Relaxed structures: Al2O3

Films of Al2O3 with (110) faces were cut to different thicknesses. Each has the bulk's composition, and bare surfaces. The in-plane lattice was held at the bulk's, and all atoms relaxed.

The (110) surface of Al2O3 (C2/m), 5.7 Å film, relaxed in PBE (GPAW):
20
Lattice="5.6888 0.0006 0 -1.4498 5.9912 0 0 0 18.1869" pbc="T T F"
O 4.568 1.524 6.593
O 1.926 2.129 6.909
Al 3.119 0.68 7.191
O 0.041 5.625 7.234
Al 0.415 1.149 7.285
O 2.631 5.174 7.735
Al 2.592 3.399 8.001
Al -0.131 4.631 8.734
O 0.154 0.894 9.135
O 3.073 1.107 9.072
O 1.166 3.431 9.115
O 4.085 3.644 9.052
Al 2.92 5.898 9.453
Al 1.647 1.139 10.186
O 0.158 5.355 10.452
Al 3.823 3.389 10.902
Al 1.12 3.858 10.996
O 2.748 4.904 10.953
O 2.313 2.409 11.278
O -0.329 3.014 11.594

The (110) surface of Al2O3 (C2/m), 8.6 Å film, relaxed in PBE (GPAW):
30
Lattice="5.6888 0.0006 0 -1.4498 5.9912 0 0 0 21.0372" pbc="T T F"
O 4.492 1.437 6.565
O 1.935 2.132 6.575
Al 2.943 0.691 6.886
O -0.213 5.83 7.277
Al 0.287 1.459 7.469
Al 2.241 3.503 7.674
O 2.196 5.293 7.833
O 0.599 3.142 8.285
Al -0.478 4.524 8.516
O 3.674 3.54 8.785
O -0.148 0.815 9.291
Al 2.539 5.958 9.508
O 2.792 1.256 9.762
O 0.072 4.995 10.175
Al 3.091 2.978 10.484
Al 1.148 0.833 10.553
O 2.717 4.808 10.862
O 1.447 2.556 11.276
Al 0.25 3.844 11.529
O 4.386 2.997 11.746
O 0.565 0.272 12.252
Al 3.267 5.278 12.521
O 3.639 0.669 12.752
O 0.593 4.509 13.204
Al 1.998 0.308 13.363
Al 3.952 2.353 13.569
O 3.002 3.973 13.76
Al 1.296 3.12 14.151
O 2.304 1.679 14.462
O -0.253 2.375 14.472

The (110) surface of Al2O3 (C2/m), 11.4 Å film, relaxed in PBE (GPAW):
40
Lattice="5.6888 0.0006 0 -1.4498 5.9912 0 0 0 23.8875" pbc="T T F"
O 4.207 1.37 6.504
O 1.648 2.049 6.49
Al 2.661 0.613 6.811
O -0.484 5.749 7.203
Al 0.011 1.381 7.394
Al 1.95 3.423 7.579
O 1.931 5.207 7.729
O 0.307 3.077 8.193
Al -0.763 4.459 8.46
O 3.377 3.469 8.713
O 5.298 0.707 9.203
Al 2.294 5.86 9.402
O 2.535 1.131 9.672
O -0.256 4.878 10.157
Al 2.784 2.887 10.374
Al 0.891 0.722 10.503
O 2.446 4.754 10.801
O 1.143 2.472 11.071
Al -0.071 3.678 11.468
O 4.048 2.806 11.677
O 0.191 0.278 12.21
Al 2.86 5.398 12.419
O 3.095 0.613 12.816
O 0.343 4.322 13.087
Al 3.347 2.363 13.385
Al 1.454 0.197 13.513
O 3.045 4.198 13.73
O 1.704 1.954 14.215
Al 0.494 3.216 14.486
O 4.63 2.378 14.684
O -0.588 5.607 15.175
Al 3.551 4.617 15.427
O 3.931 0.008 15.694
O 0.858 3.868 16.159
Al 0.839 5.652 16.309
Al 4.228 1.703 16.493
O 3.273 3.327 16.684
Al 1.578 2.472 17.077
O 2.591 1.036 17.397
O 0.032 1.714 17.383
